Crystal record: MnAl4 (I4/m)

The starting structure is a calculated one from the Alexandria database (agm003193232).

How was it computed?
The geometry is from PBEsol (VASP, 500 eV cutoff) under symmetry constraints. Values from the hybrid HSE06 (our DFT code) and the machine-learned potential PET-OMat-S follow a separate relaxation.

Computing times, on virtual CPUs of a shared AMD EPYC server
Method | k-points | One run
PBEsol (VASP) | 12×12×12 | not given
r2SCAN (our DFT code) | 12×12×12 | 64 s on 1 CPU
HSE06 (our DFT code) | 10×10×10 | 50 s on 8 CPUs
HSE12s (our DFT code) | 10×10×10 | 56 s on 8 CPUs
PET-OMat-S | n/a | under 1 s on 1 CPU
PBEsol+DMFT (w2dynamics) | 10×10×10 | not given
One run is the wall time to compute the 5-atom cell from scratch, at fixed geometry with those k-points, plus any analysis of its bands, orbitals and charges, which differs between methods. DMFT's k-points and times are for primitive cells, which can have fewer atoms, and one run covers its bands and all the iterations of its loop.

The formation energy's elemental references include antiferromagnetic fcc Mn. HSE06 tends to make a metal's bands too wide and its moments too large, so a GGA is often nearer to measurement. The density of states is a broadened average over interpolated bands, and can be 20% or more from the value at the Fermi level itself. Bulk MnAl4 was computed with parallel spins. At its relaxed geometry under PBEsol, the lower of two antiparallel starts ends within 15 meV per magnetic atom, so the true order is left open.

Where are the atoms?
data_MnAl4
_symmetry_space_group_name_H-M 'I4/m'
_symmetry_Int_Tables_number 87
_cell_length_a 6.227
_cell_length_b 6.227
_cell_length_c 3.646
_cell_angle_alpha 90
_cell_angle_beta 90
_cell_angle_gamma 90
loop_
_atom_site_label
_atom_site_fract_x
_atom_site_fract_y
_atom_site_fract_z
Al1 0.2077 0.3958 0
Mn1 0 0 0

What does the calculation predict?
Property | Method and value
Formation energy (eV/atom) | PBEsol gives −0.125, PET-OMat-S gives −0.152
Spin moment per atom (μB) | PBEsol gives 0.26, HSE06 gives 0.74
Volume per atom (Å³) | PBEsol gives 14.14, PET-OMat-S gives 14.47
Bulk modulus (GPa) | PET-OMat-S gives 91
Density of states at E_F (states/eV per atom) | PBEsol gives 0.52, HSE06 gives 0.39
Highest phonon at Γ (cm⁻¹) | PET-OMat-S gives 377

It has no band gap in PBEsol. It has none in HSE06 or HSE12s either. LDA in our DFT code disagrees on the spin moment per atom, giving 0.00 μB. OFR2 in the program VASP has no result, as it failed a test of convergence. Dynamical mean-field theory (PBEsol+DMFT in w2dynamics; U = 6 eV and J = 0.76 eV on Mn d) describes the paramagnet at 600 K. Such results depend on U and J. The paramagnet is a metal whose quasiparticles are damped, so its mass enhancement is rough. It has a mass enhancement of 3.0 and unscreened d moments of up to 1.4 μB.

What is known of its stability?
At 0 K, PBEsol in our DFT code finds no imaginary vibration at the zone centre.